CsRbMnO2 (P212121)

The starting structure is that of Rb2SnO2 (P212121), with Sn replaced by Mn, and the Rb on one of its sites replaced by Cs.

Method
VASP relaxed the atoms and the lattice in PBE+U, with PBE PAW potentials (O, Mn_pv, Rb_sv, Cs_sv), a 520 eV cutoff, Gaussian smearing of 0.05 eV, U = 3.9 eV on Mn d and 4×3×2 k-points along the computed cell's own vectors. r2SCAN was run once at that geometry, with no U, from the same starting spins. The spins are collinear and spin–orbit coupling is left out, so no moment has an orbital part. An atom's moment is the part within a sphere round it, so the atoms' moments needn't add up to the cell's. In a test, such moments on V to Ni lay typically 0.2 to 0.4 μB from measured ordered moments. In a test, a search of spin orders like the one below ended with antiparallel spins for three in four known antiferromagnets, and with parallel ones for seven in eight ferromagnets.

Computing times, on virtual CPUs of a shared Intel Xeon server
Method | k-points | Work | Runs | Total CPU time
PBE+U (VASP) | 4×3×2 | 1 cell of 20 atoms, relaxed | 25 | 10 h
r2SCAN (VASP) | 4×3×2 | 1 cell of 20 atoms, fixed geometry | 1 | 50 min
A total includes any relaxation, mostly from another method's geometry, and further runs for band edges, spin states, other properties or references, whose cells and meshes can differ.

The atoms moved far, or the cell changed much in shape, as it relaxed. So its bonds may not be those of the starting structure. The PBE+U formation energy is against the pure elements, each relaxed by the same method but with no U on Mn. It includes the fitted corrections of Wang et al. (2021) that the Materials Project uses: −0.687 eV for each O and −1.668 eV for each Mn. In a test on known compounds, such values lay typically 0.05 eV per atom from measured enthalpies, and over 0.18 in one case of ten. It doesn't show whether the crystal is stable against other compounds.

Results
Property | Method and value
Net spin moment of the 20-atom cell | PBE+U gives 0.00 μB, r2SCAN gives 0.00 μB
Formation energy | PBE+U gives −1.512 eV/atom
Volume | PBE+U gives 28.59 Å³ per atom

In PBE+U the state given has antiparallel spins that cancel, and a gap at the computed k-points. Its spins started with sizes of 5 μB on Mn. The crystal was first relaxed from a start with parallel spins, and two other patterns of signs were then tried at that geometry. The lower lay 45 meV per atom of Mn below the first state, so it was relaxed in its turn and is the one given. The first had parallel spins, with a net moment of 19.92 μB for this cell. An order that wasn't tried may lie lower. The relaxation kept the symmetry of the atoms and their starting spins. Any distortions of under 0.02 Å were then averaged out.

Structure
The crystal is orthorhombic (P212121). Its 20-atom cell in JSON:
{"lattice_angstrom": [[5.6593, 0.0, 0.0], [0.0, 7.5057, 0.0], [0.0, 0.0, 13.4636]], "species": ["O", "O", "O", "O", "O", "O", "O", "O", "Mn", "Mn", "Mn", "Mn", "Rb", "Rb", "Rb", "Rb", "Cs", "Cs", "Cs", "Cs"], "fractional": [[0.45, 0.6623, 0.0648], [0.365, 0.5861, 0.4018], [0.865, 0.9139, 0.5982], [0.05, 0.3377, 0.5648], [0.635, 0.0861, 0.0982], [0.55, 0.1623, 0.4352], [0.95, 0.8377, 0.9352], [0.135, 0.4139, 0.9018], [0.6736, 0.8575, 0.0279], [0.3264, 0.3575, 0.4721], [0.8264, 0.1425, 0.5279], [0.1736, 0.6425, 0.9721], [0.8633, 0.6302, 0.4596], [0.6367, 0.3698, 0.9596], [0.1367, 0.1302, 0.0404], [0.3633, 0.8698, 0.5404], [0.8465, 0.6433, 0.7456], [0.6535, 0.3567, 0.2456], [0.3465, 0.8567, 0.2544], [0.1535, 0.1433, 0.7544]]}

Spin moments in μB, in the same order of atoms:
PBE+U: 0.00 0.03 −0.03 0.00 0.03 0.00 0.00 −0.03 4.43 4.43 −4.43 −4.43 0.00 0.00 0.00 0.00 0.00 0.00 0.00 0.00
r2SCAN: 0.00 0.07 −0.07 0.00 0.07 0.00 0.00 −0.07 4.25 4.25 −4.25 −4.25 0.00 0.00 0.00 0.00 0.00 0.00 0.00 0.00